Monoclinic Ge4SSeTe2 from first principles

This crystal was derived from Ge4SSeTe2 (Pm; itself made from GeSe by substitution) by rearranging the Se and Te atoms into a pattern of space group Cm.

How was it computed?
We optimised the atoms and lattice with plane-wave rev-vdW-DF2 in Quantum ESPRESSO, keeping the symmetry. We then ran the hybrid r2SCANh (VASP) and r2SCAN (GPAW) on the result.

Computing times, on virtual CPUs of a shared server
Method | k-points | One run
rev-vdW-DF2 (Quantum ESPRESSO) | 4×4×2 | 3 min on 8 CPUs
r2SCAN (GPAW) | 4×4×2 | not given
r2SCANh (VASP) | 3×3×1 | not given
One run is the wall time to compute the 16-atom cell from scratch, at fixed geometry with those k-points, plus any analysis of its bands, orbitals and charges, which differs between methods.

The r2SCANh k-mesh misses a band edge, which was reached by a step of 0.16 eV along the rev-vdW-DF2 bands. Spin-orbit coupling is left out of the properties listed below, though the crystal holds Te. The formation energy's elemental references include the S8 molecule.

What does the calculation predict?
Property | Method and value
Band gap (eV) | rev-vdW-DF2 gives 0.43, r2SCANh gives 0.96, r2SCAN gives 0.55
Formation energy (eV/atom) | rev-vdW-DF2 gives −0.173
Volume per atom (Å³) | rev-vdW-DF2 gives 25.24
Harmonic-mean electron mass (m_e) | rev-vdW-DF2 gives 0.250

In rev-vdW-DF2 the gap is indirect; the conduction edge is mainly Ge p. LDA in the program GPAW disagrees on the volume per atom, giving 22.84 Å³.

Where are the atoms?
The crystal is monoclinic (Cm). Its primitive cell in POSCAR format:
Ge4SSeTe2
1.0
-4.515 -4.0024 -0.0347
4.515 -4.0024 0.0347
-4.4434 0 11.1381
S Ge Se Te
2 8 2 4
Direct
0.6694 0.3302 0.6457
0.1698 0.8306 0.6457
0.6429 0.8571 0.1176
0.1405 0.3595 0.1336
0.1008 0.8726 0.8585
0.6274 0.3992 0.8585
0.4904 0.4861 0.3919
0.0139 0.0096 0.3919
0.258 0.242 0.6223
0.7675 0.7325 0.6127
0.0734 0.4266 0.3633
0.0676 0.4324 0.8471
0.564 0.936 0.3641
0.5711 0.9289 0.8533
0.6746 0.3313 0.1468
0.1687 0.8254 0.1468